Tetragonal Ta4Ag from first principles

Ta4Ag was derived from Mo4Al (I4/m) by replacing Al by Ag, then replacing Mo by Ta.

Method
Our DFT code relaxed the cell in r2SCAN, with our DFT code's soft PAW datasets, plane waves to 500 eV, Gaussian smearing of 0.1 eV. That geometry also served for LDA (GPAW). A copy was also relaxed with PBEsol (our DFT code) and the machine-learned potential SevenNet-l3i5.

Computing times, on virtual CPUs of a shared AMD EPYC server
Method | k-points | One run
r2SCAN (our DFT code) | 12×12×12 | 71 s on 1 CPU
PBEsol (our DFT code) | 12×12×12 | 48 s on 1 CPU
LDA (GPAW) | 12×12×12 | not given
r2SCAN+SOC (our DFT code) | 12×12×12 | 1.7 min on 2 CPUs
SevenNet-l3i5 | n/a | under 1 s on 1 CPU
One run is the wall time to compute the 5-atom cell from scratch, at fixed geometry with those k-points, plus any analysis of its bands, orbitals and charges, which differs between methods.

The density of states is a broadened average over interpolated bands, and can be 20% or more from the value at the Fermi level itself.

Structure
The crystal is tetragonal, I4/m (No. 87), with a = 7.245 Å, c = 3.427 Å. Its sites are Ag 2a (0, 0, 0); Ta 8h (0.192, 0.402, 0).

Properties
Property | r2SCAN | PBEsol | SevenNet-l3i5 | LDA
Formation energy (eV/atom) | 0.207 | 0.183 | 0.209 | n/a
Volume per atom (Å³) | 17.99 | 17.62 | 18.36 | n/a
Bulk modulus (GPa) | 184 | 189 | 155 | n/a
Density of states at E_F (states/eV per atom) | 0.78 | 0.84 | n/a | 0.85
Shear modulus (GPa) | 57 | 60 | 30 | n/a
Debye temperature from elasticity (K) | 247 | 251 | 181 | n/a
Highest phonon at Γ (cm⁻¹) | n/a | 175 | 145 | n/a

It has no band gap in r2SCAN, and the states at the Fermi level are mainly Ta d.

Stability
At 0 K, PBEsol finds no imaginary vibration at the zone centre. In r2SCAN it is unstable against its elements.